Relaxed structures: Cs2InCrI6

One point defect at a time was put into Cs2InCrI6: In vacancy; Cs vacancy. The perfect cell has 40 atoms. Its lattice was held, and the atoms relaxed.

Cs2InCrI6 (Fm-3m), spin-polarized, not the ground state, relaxed in r2SCAN (our DFT code):
{"group": "Fm-3m", "cell": {"a": 12.0}, "sites": [["Cr", "4b", 0, 0, 0.5], ["Cs", "8c", 0.25, 0.25, 0.25], ["I", "24e", 0, 0, 0.2691], ["In", "4a", 0, 0, 0]]}

Cs2InCrI6 (Fm-3m), spin-polarized, not the ground state, relaxed in r2SCAN+rVV10 (our DFT code):
{"group": "Fm-3m", "cell": {"a": 11.844}, "sites": [["Cr", "4b", 0, 0, 0.5], ["Cs", "8c", 0.25, 0.25, 0.25], ["I", "24e", 0, 0, 0.2675], ["In", "4a", 0, 0, 0]]}

Cs2InCrI6 (Fm-3m), spin-polarized, not the ground state, relaxed in LDA (CP2K):
{"group": "Fm-3m", "cell": {"a": 11.613}, "sites": [["Cr", "4b", 0, 0, 0.5], ["Cs", "8c", 0.25, 0.25, 0.25], ["I", "24e", 0, 0, 0.2676], ["In", "4a", 0, 0, 0]]}

A neutral In vacancy in Cs2InCrI6 (Fm-3m), 40-atom cell, spin-polarized, not the ground state, relaxed in r2SCAN (our DFT code):
{"group": "Pm-3m", "cell": {"a": 12.0}, "sites": [["Cr", "1b", 0.5, 0.5, 0.5], ["Cr", "3d", 0, 0, 0.5], ["Cs", "8g", 0.2416, 0.2416, 0.2416], ["I", "6e", 0, 0, 0.2718], ["I", "6f", 0.2668, 0.5, 0.5], ["I", "12h", 0, 0.2348, 0.5], ["In", "3c", 0, 0.5, 0.5]]}

A neutral In vacancy in Cs2InCrI6 (Fm-3m), 40-atom cell, spin-polarized, not the ground state, relaxed in PBEsol (our DFT code):
{"group": "Pm-3m", "cell": {"a": 11.759}, "sites": [["Cr", "1b", 0.5, 0.5, 0.5], ["Cr", "3d", 0, 0, 0.5], ["Cs", "8g", 0.2412, 0.2412, 0.2412], ["I", "6e", 0, 0, 0.2708], ["I", "6f", 0.2671, 0.5, 0.5], ["I", "12h", 0, 0.2341, 0.5], ["In", "3c", 0, 0.5, 0.5]]}

A neutral In vacancy in Cs2InCrI6 (Fm-3m), 40-atom cell, spin-polarized, not the ground state, relaxed in r2SCAN+rVV10 (our DFT code):
{"group": "Pm-3m", "cell": {"a": 11.844}, "sites": [["Cr", "1b", 0.5, 0.5, 0.5], ["Cr", "3d", 0, 0, 0.5], ["Cs", "8g", 0.2423, 0.2423, 0.2423], ["I", "6e", 0, 0, 0.2688], ["I", "6f", 0.2652, 0.5, 0.5], ["I", "12h", 0, 0.236, 0.5], ["In", "3c", 0, 0.5, 0.5]]}

A neutral In vacancy in Cs2InCrI6 (Fm-3m), 40-atom cell, spin-polarized, not the ground state, relaxed in LDA (CP2K):
{"group": "Pm-3m", "cell": {"a": 11.613}, "sites": [["Cr", "1b", 0.5, 0.5, 0.5], ["Cr", "3d", 0, 0, 0.5], ["Cs", "8g", 0.2415, 0.2415, 0.2415], ["I", "6e", 0, 0, 0.2679], ["I", "6f", 0.2658, 0.5, 0.5], ["I", "12h", 0, 0.2351, 0.5], ["In", "3c", 0, 0.5, 0.5]]}

A neutral Cs vacancy in Cs2InCrI6 (Fm-3m), 40-atom cell, spin-polarized, not the ground state, relaxed in r2SCAN (our DFT code):
{"group": "P-43m", "cell": {"a": 12.0}, "sites": [["Cr", "4e", 0.2462, 0.2462, 0.7538], ["Cs", "1a", 0, 0, 0], ["Cs", "3c", 0, 0.5, 0.5], ["Cs", "3d", 0, 0, 0.5], ["I", "12i", 0.014, 0.2462, 0.7538], ["I", "12i", 0.2433, 0.2433, 0.5208], ["In", "4e", 0.2591, 0.2591, 0.2591]]}

A neutral Cs vacancy in Cs2InCrI6 (Fm-3m), 40-atom cell, spin-polarized, not the ground state, relaxed in PBEsol (our DFT code):
{"group": "P-43m", "cell": {"a": 11.759}, "sites": [["Cr", "4e", 0.2447, 0.2447, 0.7553], ["Cs", "1a", 0, 0, 0], ["Cs", "3c", 0, 0.5, 0.5], ["Cs", "3d", 0, 0, 0.5], ["I", "12i", 0.0126, 0.2451, 0.7549], ["I", "12i", 0.24, 0.24, 0.5228], ["In", "4e", 0.2606, 0.2606, 0.2606]]}

A neutral Cs vacancy in Cs2InCrI6 (Fm-3m), 40-atom cell, spin-polarized, not the ground state, relaxed in r2SCAN+rVV10 (our DFT code):
{"group": "P-43m", "cell": {"a": 11.844}, "sites": [["Cr", "4e", 0.2463, 0.2463, 0.7537], ["Cs", "1a", 0, 0, 0], ["Cs", "3c", 0, 0.5, 0.5], ["Cs", "3d", 0, 0, 0.5], ["I", "12i", 0.0124, 0.2463, 0.7537], ["I", "12i", 0.2433, 0.2433, 0.5193], ["In", "4e", 0.2583, 0.2583, 0.2583]]}

A neutral Cs vacancy in Cs2InCrI6 (Fm-3m), 40-atom cell, spin-polarized, not the ground state, relaxed in LDA (CP2K):
{"group": "P-43m", "cell": {"a": 11.613}, "sites": [["Cr", "4e", 0.2443, 0.2443, 0.7557], ["Cs", "1a", 0, 0, 0], ["Cs", "3c", 0, 0.5, 0.5], ["Cs", "3d", 0, 0, 0.5], ["I", "12i", 0.0106, 0.2443, 0.7557], ["I", "12i", 0.2386, 0.2386, 0.522], ["In", "4e", 0.2617, 0.2617, 0.2617]]}
